Relaxed structures: RbLiPtF6

The Li and Pt atoms of RbLiPtF6 were arranged in different patterns on the sites that they share. All patterns used one cell of 18 atoms with 4 of these sites, and the atoms and the lattice relaxed.

RbLiPtF6 (P312), relaxed in r2SCAN (our DFT code):
{"group": "P312", "cell": {"a": 5.246, "c": 6.219}, "sites": [["F", "6l", 0.3485, 0.0355, 0.326], ["Li", "1b", 0, 0, 0.5], ["Pt", "1f", "2/3", "1/3", 0.5], ["Rb", "1c", "1/3", "2/3", 0]]}

RbLiPtF6 (P312), relaxed in AM05 (SIESTA):
{"group": "P312", "cell": {"a": 5.358, "c": 6.152}, "sites": [["F", "6l", 0.3744, 0.0214, 0.6764], ["Li", "1d", "1/3", "2/3", 0.5], ["Pt", "1f", "2/3", "1/3", 0.5], ["Rb", "1a", 0, 0, 0]]}

RbLiPtF6 (P-31c), relaxed in PBEsol (our DFT code):
{"group": "P-31c", "cell": {"a": 5.297, "c": 12.271}, "sites": [["F", "12i", 0.0181, 0.3715, 0.838], ["Li", "2c", "1/3", "2/3", 0.25], ["Pt", "2d", "1/3", "2/3", 0.75], ["Rb", "2b", 0, 0, 0]]}

RbLiPtF6 (P-31c), relaxed in AM05 (SIESTA):
{"group": "P-31c", "cell": {"a": 5.359, "c": 12.298}, "sites": [["F", "12i", 0.0215, 0.3746, 0.8383], ["Li", "2c", "1/3", "2/3", 0.25], ["Pt", "2d", "1/3", "2/3", 0.75], ["Rb", "2b", 0, 0, 0]]}

RbLiPtF6 (P-31m), unstable to distortion according to a learned potential, relaxed in PBEsol (our DFT code):
{"group": "P-31m", "cell": {"a": 5.712, "c": 9.894}, "sites": [["F", "6k", 0, 0.3577, 0.5925], ["F", "6k", 0, 0.493, 0.8892], ["Li", "2c", "1/3", "2/3", 0], ["Pt", "2d", "1/3", "2/3", 0.5], ["Rb", "2e", 0, 0, 0.1737]]}

RbLiPtF6 (P-31m), unstable to distortion according to a learned potential, relaxed in AM05 (SIESTA):
{"group": "P-31m", "cell": {"a": 5.739, "c": 10.101}, "sites": [["F", "6k", 0, 0.3582, 0.5915], ["F", "6k", 0, 0.4943, 0.8891], ["Li", "2c", "1/3", "2/3", 0], ["Pt", "2d", "1/3", "2/3", 0.5], ["Rb", "2e", 0, 0, 0.1774]]}
